Relaxed structures: SrGe2

In SrGe2, every Ge atom was replaced by Ga or Sn. Each began in the structure of SrGe2, and the atoms and the lattice relaxed within its symmetry.

SrGe2 (I41/amd), relaxed in PBEsol (our DFT code):
{"group": "I4_1/amd", "origin": 2, "cell": {"a": 4.565, "c": 14.301}, "sites": [["Ge", "8e", 0, 0.25, 0.2898], ["Sr", "4a", 0, 0.25, 0.875]]}

SrGe2 (I41/amd), relaxed in LDA (GPAW):
{"group": "I4_1/amd", "origin": 2, "cell": {"a": 4.516, "c": 14.175}, "sites": [["Ge", "8e", 0, 0.25, 0.7897], ["Sr", "4b", 0, 0.25, 0.375]]}

SrGe2 (I41/amd), relaxed in vdW-DF2 (VASP):
{"group": "I4_1/amd", "origin": 2, "cell": {"a": 4.783, "c": 15.079}, "sites": [["Ge", "8e", 0, 0.25, 0.2908], ["Sr", "4a", 0, 0.25, 0.875]]}

SrGa2 (I41/amd), relaxed in PBEsol (our DFT code):
{"group": "I4_1/amd", "origin": 2, "cell": {"a": 4.38, "c": 15.278}, "sites": [["Ga", "8e", 0, 0.25, 0.2915], ["Sr", "4a", 0, 0.25, 0.875]]}

SrGa2 (I41/amd), relaxed in LDA (GPAW):
{"group": "I4_1/amd", "origin": 2, "cell": {"a": 4.333, "c": 15.17}, "sites": [["Ga", "8e", 0, 0.25, 0.2915], ["Sr", "4a", 0, 0.25, 0.875]]}

SrGa2 (I41/amd), relaxed in vdW-DF2 (VASP):
{"group": "I4_1/amd", "origin": 2, "cell": {"a": 4.599, "c": 15.945}, "sites": [["Ga", "8e", 0, 0.25, 0.2912], ["Sr", "4a", 0, 0.25, 0.875]]}

SrSn2 (I41/amd), unstable to distortion according to a learned potential, relaxed in PBEsol (our DFT code):
{"group": "I4_1/amd", "origin": 2, "cell": {"a": 4.543, "c": 18.64}, "sites": [["Sn", "8e", 0, 0.25, 0.2962], ["Sr", "4a", 0, 0.25, 0.875]]}

SrSn2 (I41/amd), unstable to distortion according to a learned potential, relaxed in LDA (GPAW):
{"group": "I4_1/amd", "origin": 2, "cell": {"a": 4.483, "c": 18.422}, "sites": [["Sn", "8e", 0, 0.25, 0.2962], ["Sr", "4a", 0, 0.25, 0.875]]}

SrSn2 (I41/amd), unstable to distortion according to a learned potential, relaxed in vdW-DF2 (VASP):
{"group": "I4_1/amd", "origin": 2, "cell": {"a": 4.714, "c": 19.9}, "sites": [["Sn", "8e", 0, 0.25, 0.2965], ["Sr", "4a", 0, 0.25, 0.875]]}
